Relaxed structures: Pd2CuAl4

In Pd2CuAl4, every Pd atom was replaced by Rh, Ag or Pt. Each began in the structure of Pd2CuAl4, and the atoms and the lattice relaxed within its symmetry.

Rh2CuAl4 (P4/mmm), relaxed in PBEsol:
{"group": "P4/mmm", "cell": {"a": 4.154, "c": 5.886}, "sites": [["Al", "4i", 0, 0.5, 0.2395], ["Cu", "1b", 0, 0, 0.5], ["Rh", "1a", 0, 0, 0], ["Rh", "1d", 0.5, 0.5, 0.5]]}

Ag2CuAl4 (P4/mmm), relaxed in PBEsol:
{"group": "P4/mmm", "cell": {"a": 4.251, "c": 6.234}, "sites": [["Ag", "1a", 0, 0, 0], ["Ag", "1d", 0.5, 0.5, 0.5], ["Al", "4i", 0, 0.5, 0.2417], ["Cu", "1b", 0, 0, 0.5]]}

Pt2CuAl4 (P4/mmm), relaxed in PBEsol:
{"group": "P4/mmm", "cell": {"a": 4.189, "c": 6.023}, "sites": [["Al", "4i", 0, 0.5, 0.24], ["Cu", "1b", 0, 0, 0.5], ["Pt", "1a", 0, 0, 0], ["Pt", "1d", 0.5, 0.5, 0.5]]}
